Relaxed structures: Ga2Al5N7

The amount of O in Ga2Al5N7 was varied, by putting it in place of one N atom (site 2 of 4) in cells of 28 and 14 atoms. In each cell the atoms and the lattice relaxed.

Ga2Al5N7 (Imm2), relaxed in PBEsol:
{"group": "Imm2", "cell": {"a": 3.122, "b": 21.851, "c": 4.406}, "sites": [["Al", "2b", 0, 0.5, 0.0007], ["Al", "4d", 0, 0.215, 0.9997], ["Al", "4d", 0, 0.356, 0.9998], ["Ga", "4d", 0, 0.0723, 0.0001], ["N", "2a", 0, 0, 0.7419], ["N", "4d", 0, 0.1453, 0.7442], ["N", "4d", 0, 0.2856, 0.7473], ["N", "4d", 0, 0.4281, 0.7625]]}

O substituting for N (site 2 of 4) in Ga2Al5N7 (Imm2), 7.14% O, spin-polarized, relaxed in r2SCAN:
28
Lattice="3.1267 0.0032 -4.3987 3.1271 -0.0032 4.399 -1.5636 -10.9114 -2.1915" pbc="T T T"
Al 3.127 -4.656 -4.393
N -0.002 -9.29 -3.389
N 3.128 -9.354 -3.338
N 3.128 -6.23 -3.325
N 3.127 -3.16 -3.257
N 3.132 0 -3.269
Ga 1.546 -9.359 -2.212
Al 1.547 -3.121 -2.213
Al 1.695 -6.216 -2.061
Al 4.561 -6.216 -2.062
N 4.697 -1.565 -1.166
N 1.556 -1.545 -1.172
N 1.53 -7.788 -1.067
N 4.723 -7.783 -1.064
N 1.526 -4.626 -1.081
N 4.727 -4.632 -1.079
Al 3.126 -7.705 -0.056
Al 3.126 -4.754 -0.061
Al 3.125 -10.89 -0.018
Al 0 -7.802 0.006
Ga 0.001 -1.578 -0.008
Ga 3.125 -1.604 -0.024
N 3.126 -3.225 1.092
N 3.122 -0.023 1.121
O 3.127 -6.238 1.247
Ga 1.58 -9.353 2.189
Al 1.579 -3.133 2.187
Al 1.565 -0.005 2.187

O substituting for N (site 2 of 4) in Ga2Al5N7 (Imm2), 7.14% O, spin-polarized, relaxed in PBEsol:
28
Lattice="3.1267 0 -4.4061 3.1269 -0.0002 4.4062 -1.5631 -10.9376 -2.203" pbc="T T T"
N 1.564 -10.936 -5.472
Al 3.127 -7.799 -4.404
Al 3.127 -4.691 -4.399
Ga 3.126 -1.582 -4.407
N 3.127 -9.367 -3.358
N 0 -9.348 -3.361
N 3.127 -6.25 -3.303
N 3.127 -3.178 -3.275
Ga 1.565 -9.37 -2.204
Al 1.62 -6.229 -2.163
Al 4.635 -6.229 -2.163
Al 1.565 -3.14 -2.204
N 1.562 -1.568 -1.155
N 4.691 -1.573 -1.156
N 1.558 -7.752 -1.078
N 4.697 -7.752 -1.078
N 1.557 -4.692 -1.087
N 4.697 -4.693 -1.087
Al 3.127 -7.827 -0.04
Al 3.127 -4.661 -0.034
Ga 3.128 -1.584 -0.004
O 3.127 -6.253 1.123
N 3.127 -3.199 1.129
N 3.127 -0.004 1.137
Ga 1.562 -9.369 2.202
Al 1.562 -3.142 2.201
Al 1.563 -0.003 2.197
Al 4.691 -0.001 2.196

O substituting for N (site 2 of 4) in Ga2Al5N7 (Imm2), 14.3% O, relaxed in r2SCAN:
14
Lattice="-3.1326 0 0 0 -0.0004 -4.4068 1.5663 -10.9401 -2.2045" pbc="T T T"
N -1.566 -7.763 -5.48
Al 0 -7.829 -4.445
Al 0 -4.665 -4.429
Ga 0 -1.585 -4.419
N 0 -9.358 -3.372
O 0 -6.26 -3.275
N 0 -3.195 -3.277
N 0 -0.005 -3.274
Ga -1.566 -9.382 -2.217
Al -1.566 -3.134 -2.215
Al -1.566 -0.003 -2.223
Al -1.566 -6.222 -2.105
N -1.566 -1.567 -1.166
N -1.566 -4.673 -1.077

O substituting for N (site 2 of 4) in Ga2Al5N7 (Imm2), 14.3% O, relaxed in PBEsol:
14
Lattice="-3.137 0 0 0 -0.002 -4.4131 1.5685 -10.9504 -2.2115" pbc="T T T"
N -1.568 -7.76 -5.494
Al 0 -7.847 -4.447
Al 0 -4.66 -4.428
Ga 0 -1.583 -4.422
N 0 -9.375 -3.372
O 0 -6.268 -3.294
N 0 -3.187 -3.279
N 0 -0.002 -3.276
Ga -1.568 -9.386 -2.22
Al -1.569 -3.142 -2.215
Al -1.568 -0.009 -2.222
Al -1.568 -6.229 -2.147
N -1.569 -1.574 -1.16
N -1.569 -4.696 -1.082
